RbGeCl3 (Pmn21)

RbGeCl3 was derived from RbPbCl3 (R-3) by replacing Pb by Ge, then relaxing it anew from a structure of space group Pmn21.

How was it computed?
We optimised the atoms and lattice with plane-wave HSE06 in VASP, keeping the symmetry. For comparison we relaxed it with r2SCAN (VASP) and the machine-learned potential PET-MAD-S 1.6.

Computing times, on virtual CPUs of a shared Intel Xeon server
Method | k-points | One run
HSE06 (VASP) | 4×2×2 | not given
r2SCAN (VASP) | 7×3×4 | not given
MS2 (GPAW) | 7×3×4 | 2.5 min on 6 CPUs
M05 (VASP) | 4×2×3 | not given
PET-MAD-S 1.6 | n/a | 1 s on 1 CPU
One run is the wall time to compute the 10-atom cell from scratch, at fixed geometry with those k-points, plus any analysis of its bands, orbitals and charges, which differs between methods. Semilocal runs correct the energies, forces and stresses of HSE06 (VASP) for a coarse k-mesh, and a single run's time leaves them out.

A machine-learned potential finds that this structure, once disturbed, distorts and gains at least 39 meV per atom. The HSE06 k-mesh is coarse, which can put its gap about 0.05 eV off.

Where are the atoms?
The crystal is orthorhombic (Pmn21). Its primitive cell in fractional coordinates:
a, b, c = 4.047, 9.708, 7.963 Å; α, β, γ = 90°, 90°, 90°
Cl 0 0.0879 0.5648
Cl 0.5 0.9121 0.0648
Cl 0 0.6422 0.2217
Cl 0.5 0.3578 0.7217
Cl 0 0.7247 0.7761
Cl 0.5 0.2753 0.2761
Rb 0 0.1744 0.9723
Rb 0.5 0.8256 0.4723
Ge 0 0.321 0.495
Ge 0.5 0.679 0.995

What does the calculation predict?
Property | Method and value
Band gap (eV) | HSE06 gives 4.25, r2SCAN gives 3.60
Formation energy (eV/atom) | HSE06 gives −1.293, r2SCAN gives −1.411, PET-MAD-S 1.6 gives −1.430
Volume per atom (Å³) | HSE06 gives 31.29, r2SCAN gives 29.73, PET-MAD-S 1.6 gives 29.83
Harmonic-mean electron mass (m_e) | r2SCAN gives 0.902

In HSE06 the gap is indirect; the conduction edge is mainly Ge p.

What has been measured?
A sample of this composition has been made, with a cell that fits P21/m (Messer, 1978).

What is known of its stability?
At 0 K, PBEsol in the program GPAW finds it unstable, with imaginary vibration at the zone centre (down to 73i cm⁻¹). In HSE06 another structure, of space group R-3, lies 56 meV/atom lower.